Computed properties of C46H44N6Se2 (P-1)

This crystal was modelled from C46H44N6O2 (P-1) by replacing O by Se.

How was it computed?
Structure relaxed by rVV10 in our DFT code. Also run on that structure: the hybrid HSE06+D3(BJ) (VASP).

Computing times, on virtual CPUs of a shared AMD EPYC server
Method | k-points | One run
rVV10 (our DFT code) | 2×2×2 | 63 s on 2 CPUs
r2SCAN+D3(BJ) (our DFT code) | 2×2×2 | 36 s on 4 CPUs
TASK (VASP) | 2×2×2 | not given
DD-RSH-CAM (VASP) | 1×1×1 | not given
HSE06+D3(BJ) (VASP) | 2×2×2 | not given
One run is the wall time to compute the 98-atom cell from scratch, at fixed geometry with those k-points, plus any analysis of its bands, orbitals and charges, which differs between methods. One run of DD-RSH-CAM (VASP) leaves out the run for its permittivity. Semilocal runs correct the energies, forces and stresses of HSE06+D3(BJ) (VASP) for a coarse k-mesh, and a single run's time leaves them out.

An atom moved by 0.8 Å as the cell relaxed, so its bonds may not be those that it was built with. The cell's proportions changed by 35% as it relaxed. The formation energy's elemental references include diamond-cubic C. The HSE06+D3(BJ) k-mesh is coarse, which can put its gap about 0.05 eV off.

Where are the atoms?
The crystal is triclinic (P-1). Its primitive cell in extended XYZ format, in Å:
98
Lattice="9.5647 -0.8347 0.2486 0.6168 9.9435 0.7948 2.4231 5.1403 10.4026" pbc="T T T"
H 2.242 2.052 1.792
H 10.363 12.197 9.654
H 4.713 1.414 2.715
H 7.892 12.835 8.731
H 5.981 7.479 2.732
H 6.624 6.771 8.714
H 4.762 7.224 1.127
H 7.842 7.025 10.319
H 5.61 12.708 10.819
H 6.995 1.541 0.627
H 3.441 6.694 3.351
H 9.164 7.555 8.095
H 1.981 6.773 2.349
H 10.624 7.476 9.097
H 2.554 4.452 2.345
H 10.051 9.797 9.101
H 3.124 5.036 0.786
H 9.48 9.214 10.66
H 5.491 5.217 1.729
H 7.113 9.032 9.717
H 4.865 3.573 1.862
H 7.74 10.676 9.584
H 4.886 4.629 3.29
H 7.718 9.62 8.156
H 7.313 6.587 6.019
H 5.291 7.662 5.427
H 7.204 4.113 5.828
H 5.4 10.136 5.618
H 7.853 3 3.675
H 4.752 11.249 7.771
H 8.631 4.387 1.758
H 3.974 9.863 9.688
H 8.678 6.859 1.942
H 3.927 7.39 9.504
H 10.399 7.32 4.653
H 2.205 6.93 6.793
H 2.546 9.178 5.866
H 10.059 5.071 5.58
H 2.095 11.357 7.003
H 10.509 2.892 4.443
H 9.496 11.681 6.87
H 3.109 2.568 4.576
H 7.766 10.657 5.39
H 4.839 3.592 6.056
C 9.427 0.073 0.733
C 3.178 14.176 10.713
C 1.577 9.872 1.19
C 11.027 4.377 10.256
C 2.846 9.919 1.796
C 9.759 4.33 9.65
C 2.77 1.111 1.688
C 9.835 13.138 9.758
C 4.023 0.782 2.167
C 8.582 13.467 9.279
C 4.892 9.373 2.612
C 7.713 4.876 8.834
C 5.997 8.542 2.985
C 6.608 5.707 8.461
C 3.739 7.54 1.364
C 8.865 6.71 10.082
C 3.06 6.555 2.325
C 9.545 7.694 9.121
C 3.3 5.105 1.872
C 9.305 9.144 9.574
C 4.71 4.606 2.205
C 7.895 9.643 9.241
C 7.975 6.866 3.985
C 4.63 7.383 7.461
C 7.568 6.096 5.081
C 5.037 8.153 6.365
C 7.519 4.704 4.968
C 5.086 9.545 6.478
C 7.888 4.086 3.769
C 4.716 10.163 7.677
C 8.318 4.862 2.688
C 4.287 9.387 8.758
C 8.35 6.256 2.786
C 4.254 7.993 8.66
C 8.963 8.919 4.946
C 3.642 5.331 6.5
C 10.192 8.268 5.147
C 2.412 5.981 6.299
C 11.157 8.85 5.971
C 1.448 5.399 5.475
C 10.912 10.074 6.598
C 1.693 4.175 4.848
C 9.691 10.724 6.382
C 2.914 3.525 5.065
C 8.717 10.159 5.561
C 3.888 4.09 5.886
N 3.821 8.909 1.883
N 8.783 5.341 9.563
N 6.977 9.081 3.673
N 5.627 5.168 7.773
N 7.987 8.309 4.117
N 4.617 5.94 7.329
Se 9.257 1.642 1.657
Se 3.347 12.607 9.79

What is known of its stability?
At 0 K, r2SCAN+D3(BJ) in our DFT code finds no imaginary vibration at the zone centre.

What does the calculation predict?
Method | Band gap (eV) | Formation energy (eV/atom) | Volume per atom (Å³)
rVV10 | 0.77 | −0.036 | 9.68
HSE06+D3(BJ) | 1.19 | n/a | n/a

In rVV10 the gap is indirect; the valence edge is mainly C p, Se p and N p; the conduction edge is mainly C p and N p. The hybrid DD-RSH-CAM in the program VASP disagrees on the band gap, giving 1.80 eV. The machine-learned potential SevenNet-0+D3(BJ) has no result, as it relaxes the crystal to another structure.